Relaxed structures: Cu6InSi

One point defect at a time was put into Cu6InSi: Cu-on-Si antisite; Cu vacancy (site 1 of 4); H interstitial. The perfect cell has 32 atoms. Its lattice was held, and the atoms relaxed.

Cu6InSi (Pmm2), relaxed in r2SCAN+D3(BJ)-ATM:
{"group": "Pmm2", "cell": {"a": 4.15, "b": 5.382, "c": 4.511}, "sites": [["Cu", "1a", 0, 0, 0.0002], ["Cu", "1d", 0.5, 0.5, 0.3597], ["Cu", "2g", 0, 0.2306, 0.4845], ["Cu", "2h", 0.5, 0.2285, 0.8177], ["In", "1b", 0, 0.5, 0.9775], ["Si", "1c", 0.5, 0, 0.3193]]}

A neutral Cu-on-Si antisite in Cu6InSi (Pmm2), 32-atom cell, relaxed in r2SCAN:
{"group": "Imm2", "cell": {"a": 8.342, "b": 10.8, "c": 9.055}, "sites": [["Cu", "2b", 0, 0.5, 0.4113], ["Cu", "4c", 0.2468, 0, 0.7481], ["Cu", "4c", 0.2486, 0.5, 0.7473], ["Cu", "4d", 0, 0.1141, 0.1605], ["Cu", "4d", 0, 0.1148, 0.6549], ["Cu", "4d", 0, 0.2504, 0.9304], ["Cu", "4d", 0, 0.2531, 0.4302], ["Cu", "4d", 0, 0.3854, 0.6625], ["Cu", "4d", 0, 0.3859, 0.1592], ["Cu", "8e", 0.2468, 0.1157, 0.9937], ["Cu", "8e", 0.2497, 0.3847, 0.9901], ["In", "8e", 0.2493, 0.2523, 0.2397], ["Si", "2a", 0, 0, 0.4084], ["Si", "2a", 0, 0, 0.9079], ["Si", "2b", 0, 0.5, 0.9145]]}

A neutral Cu-on-Si antisite in Cu6InSi (Pmm2), 32-atom cell, relaxed in PBEsol:
{"group": "Imm2", "cell": {"a": 8.309, "b": 10.752, "c": 9.022}, "sites": [["Cu", "2b", 0, 0.5, 0.4109], ["Cu", "4c", 0.247, 0, 0.7476], ["Cu", "4c", 0.2489, 0.5, 0.747], ["Cu", "4d", 0, 0.1147, 0.1603], ["Cu", "4d", 0, 0.1153, 0.6551], ["Cu", "4d", 0, 0.2505, 0.9299], ["Cu", "4d", 0, 0.2531, 0.4293], ["Cu", "4d", 0, 0.3851, 0.6618], ["Cu", "4d", 0, 0.3854, 0.1594], ["Cu", "8e", 0.2471, 0.116, 0.9938], ["Cu", "8e", 0.2497, 0.3843, 0.9907], ["In", "8e", 0.2495, 0.252, 0.2404], ["Si", "2a", 0, 0, 0.4084], ["Si", "2a", 0, 0, 0.9081], ["Si", "2b", 0, 0.5, 0.9141]]}

A neutral Cu vacancy (site 1 of 4) in Cu6InSi (Pmm2), 32-atom cell, relaxed in r2SCAN:
{"group": "Imm2", "cell": {"a": 8.342, "b": 10.8, "c": 9.055}, "sites": [["Cu", "2a", 0, 0, 0.0012], ["Cu", "2a", 0, 0, 0.5002], ["Cu", "2b", 0, 0.5, 0.4966], ["Cu", "4d", 0, 0.1148, 0.745], ["Cu", "4d", 0, 0.1161, 0.2401], ["Cu", "4d", 0, 0.3844, 0.7388], ["Cu", "4d", 0, 0.3873, 0.2375], ["Cu", "8e", 0.249, 0.1146, 0.9121], ["Cu", "8e", 0.2492, 0.2524, 0.1804], ["Cu", "8e", 0.2495, 0.387, 0.9093], ["In", "4d", 0, 0.2494, 0.4872], ["In", "4d", 0, 0.2571, 0.988], ["Si", "4c", 0.2485, 0.5, 0.663], ["Si", "4c", 0.2494, 0, 0.6593]]}

A neutral Cu vacancy (site 1 of 4) in Cu6InSi (Pmm2), 32-atom cell, relaxed in PBEsol:
{"group": "Imm2", "cell": {"a": 8.309, "b": 10.752, "c": 9.022}, "sites": [["Cu", "2a", 0, 0, 0.4964], ["Cu", "2b", 0, 0.5, 0.0004], ["Cu", "2b", 0, 0.5, 0.4993], ["Cu", "4d", 0, 0.1132, 0.2387], ["Cu", "4d", 0, 0.1157, 0.7397], ["Cu", "4d", 0, 0.3835, 0.2403], ["Cu", "4d", 0, 0.3848, 0.7451], ["Cu", "8e", 0.2489, 0.3848, 0.9118], ["Cu", "8e", 0.2492, 0.2478, 0.1797], ["Cu", "8e", 0.2494, 0.1134, 0.909], ["In", "4d", 0, 0.2424, 0.989], ["In", "4d", 0, 0.2506, 0.4883], ["Si", "4c", 0.2488, 0, 0.6624], ["Si", "4c", 0.2497, 0, 0.1584]]}

A neutral H interstitial in Cu6InSi (Pmm2), 32-atom cell, relaxed in r2SCAN:
33
Lattice="4.1711 -5.4002 -4.5273 -4.1711 5.4002 -4.5273 4.1711 5.4002 4.5273" pbc="T T T"
Cu -0.015 1.291 -6.866
Cu 2.079 1.251 -5.374
Cu -2.093 4.193 -5.408
Cu 2.08 4.223 -5.336
Cu 2.076 -1.263 -5.222
Cu -0.016 0.033 -4.553
In -0.007 2.742 -4.641
Si -2.1 5.746 -3.225
Si 2.079 0.045 -3.127
Si 2.072 5.447 -3.1
Cu 2.082 -2.678 -2.956
Cu 2.07 2.783 -2.948
Cu 4.156 -1.217 -2.35
Cu 4.16 1.256 -2.352
H -1.836 4.094 -2.387
Cu 4.189 4.208 -2.352
Cu -0.004 1.242 -2.349
Cu -0.043 4.215 -2.348
Cu 0 6.713 -2.348
Cu 2.08 1.256 -0.965
Cu 2.072 4.251 -0.888
Cu 2.078 6.705 -0.858
Cu 6.25 1.271 -0.76
In 0.049 2.723 -0.125
In 4.113 2.732 -0.138
In -0.008 8.145 -0.107
Cu 0.018 0.031 -0.012
Cu 4.143 0.04 -0.016
Cu 0.002 5.437 -0.02
Si 2.08 5.399 1.438
Cu 2.073 7.9 1.599
Cu 2.081 2.816 1.655
Cu 4.177 4.174 2.174

A neutral H interstitial in Cu6InSi (Pmm2), 32-atom cell, relaxed in PBEsol:
33
Lattice="4.1544 -5.3758 -4.5108 -4.1544 5.3758 -4.5108 4.1544 5.3758 4.5108" pbc="T T T"
Cu -0.019 1.285 -6.838
Cu 2.07 1.259 -5.358
Cu -2.086 4.185 -5.376
Cu 2.07 4.188 -5.318
Cu 2.068 -1.249 -5.204
In -0.015 2.729 -4.621
Cu -0.016 0.033 -4.541
Si -2.095 5.721 -3.217
Si 2.07 0.051 -3.109
Si 2.067 5.414 -3.087
Cu 2.065 2.77 -2.956
Cu 2.072 -2.66 -2.935
H -1.827 4.07 -2.375
Cu 4.138 -1.21 -2.337
Cu -0.003 1.25 -2.339
Cu 4.141 1.259 -2.341
Cu -0.042 4.183 -2.337
Cu 4.192 4.18 -2.343
Cu 0 6.678 -2.336
Cu 2.071 1.28 -0.956
Cu 2.067 4.202 -0.884
Cu 2.069 6.661 -0.856
Cu 6.224 1.263 -0.769
In 0.033 2.712 -0.111
In 4.111 2.719 -0.124
In -0.002 8.106 -0.107
Cu 0.01 0.032 -0.019
Cu 4.129 0.039 -0.021
Cu 0.002 5.412 -0.026
Si 2.071 5.373 1.432
Cu 2.072 2.804 1.632
Cu 2.062 7.869 1.579
Cu 4.16 4.159 2.171

A neutral H interstitial in Cu6InSi (Pmm2), 32-atom cell, relaxed in r2SCAN+D3(BJ)-ATM:
33
Lattice="4.1502 -5.3821 -4.5111 -4.1502 5.3821 -4.5111 4.1502 5.3821 4.5111" pbc="T T T"
Cu -0.018 1.289 -6.843
Cu 2.069 1.221 -5.358
Cu -2.083 4.148 -5.369
Cu 2.069 4.232 -5.32
Cu 2.067 -1.286 -5.199
In 0.014 2.731 -4.624
Cu -0.014 0.032 -4.537
Si -2.09 5.72 -3.216
Si 2.069 0.036 -3.116
Si 2.063 5.434 -3.091
Cu 2.071 -2.667 -2.954
Cu 2.061 2.773 -2.92
H -1.836 4.086 -2.378
Cu 4.131 -1.214 -2.341
Cu -0.007 1.244 -2.343
Cu 4.142 1.255 -2.345
Cu -0.043 4.198 -2.341
Cu 4.177 4.192 -2.345
Cu 0.003 6.69 -2.34
Cu 2.07 1.224 -0.966
Cu 2.063 4.258 -0.887
Cu 6.219 1.296 -0.762
Cu 2.067 6.707 -0.849
In 0.068 2.714 -0.124
In 4.073 2.722 -0.136
In -0.029 8.115 -0.108
Cu 0.014 0.032 -0.014
Cu 4.125 0.04 -0.018
Cu 0.002 5.417 -0.021
Si 2.069 5.385 1.431
Cu 2.062 7.885 1.57
Cu 2.07 2.804 1.667
Cu 4.159 4.161 2.167
